Relaxed structures: La2Ti2O7

Biaxial strain was applied to La2Ti2O7 in the (001) plane. Positive strain is tensile. The atoms and the rest of the lattice relaxed, so that the only stress is the imposed one.

La2Ti2O7 (Fd-3m), +1% biaxial strain in the (001) plane, relaxed in r2SCAN (VASP):
{"group": "I4_1/amd", "origin": 2, "cell": {"a": 7.449, "c": 10.34}, "sites": [["La", "8c", 0, 0, 0], ["O", "4a", 0, 0.25, 0.875], ["O", "8e", 0, 0.25, 0.1771], ["O", "16g", 0.1968, 0.0532, 0.375], ["Ti", "8d", 0, 0, 0.5]]}

La2Ti2O7 (Fd-3m), +1% biaxial strain in the (001) plane, relaxed in PBE (VASP):
{"group": "I4_1/amd", "origin": 2, "cell": {"a": 7.486, "c": 10.395}, "sites": [["La", "8c", 0, 0, 0], ["O", "4a", 0, 0.25, 0.875], ["O", "8e", 0, 0.25, 0.1767], ["O", "16g", 0.1971, 0.0529, 0.375], ["Ti", "8d", 0, 0, 0.5]]}

La2Ti2O7 (Fd-3m), +2% biaxial strain in the (001) plane, relaxed in r2SCAN (VASP):
{"group": "I4_1/amd", "origin": 2, "cell": {"a": 7.523, "c": 10.253}, "sites": [["La", "8c", 0, 0, 0], ["O", "4a", 0, 0.25, 0.875], ["O", "8e", 0, 0.25, 0.1765], ["O", "16g", 0.1962, 0.0538, 0.375], ["Ti", "8d", 0, 0, 0.5]]}

La2Ti2O7 (Fd-3m), +2% biaxial strain in the (001) plane, relaxed in PBE (VASP):
{"group": "I4_1/amd", "origin": 2, "cell": {"a": 7.56, "c": 10.309}, "sites": [["La", "8c", 0, 0, 0], ["O", "4a", 0, 0.25, 0.875], ["O", "8e", 0, 0.25, 0.1761], ["O", "16g", 0.1965, 0.0535, 0.375], ["Ti", "8d", 0, 0, 0.5]]}

La2Ti2O7 (Fd-3m), +3% biaxial strain in the (001) plane, relaxed in r2SCAN (VASP):
{"group": "I4_1/amd", "origin": 2, "cell": {"a": 7.596, "c": 10.167}, "sites": [["La", "8c", 0, 0, 0], ["O", "4a", 0, 0.25, 0.875], ["O", "8e", 0, 0.25, 0.1758], ["O", "16g", 0.1955, 0.0545, 0.375], ["Ti", "8d", 0, 0, 0.5]]}

La2Ti2O7 (Fd-3m), +3% biaxial strain in the (001) plane, relaxed in PBE (VASP):
{"group": "I4_1/amd", "origin": 2, "cell": {"a": 7.635, "c": 10.226}, "sites": [["La", "8c", 0, 0, 0], ["O", "4a", 0, 0.25, 0.875], ["O", "8e", 0, 0.25, 0.1753], ["O", "16g", 0.1957, 0.0543, 0.375], ["Ti", "8d", 0, 0, 0.5]]}

La2Ti2O7 (Fd-3m), +3% biaxial strain in the (001) plane, other dimensions held, relaxed in r2SCAN (VASP):
{"group": "I4_1/amd", "origin": 2, "cell": {"a": 7.596, "c": 10.43}, "sites": [["La", "8c", 0, 0, 0], ["O", "4a", 0, 0.25, 0.875], ["O", "8e", 0, 0.25, 0.177], ["O", "16g", 0.1955, 0.0545, 0.375], ["Ti", "8d", 0, 0, 0.5]]}

La2Ti2O7 (Fd-3m), +3% biaxial strain in the (001) plane, other dimensions held, relaxed in PBE (VASP):
{"group": "I4_1/amd", "origin": 2, "cell": {"a": 7.635, "c": 10.482}, "sites": [["La", "8c", 0, 0, 0], ["O", "4a", 0, 0.25, 0.875], ["O", "8e", 0, 0.25, 0.1765], ["O", "16g", 0.1958, 0.0542, 0.375], ["Ti", "8d", 0, 0, 0.5]]}
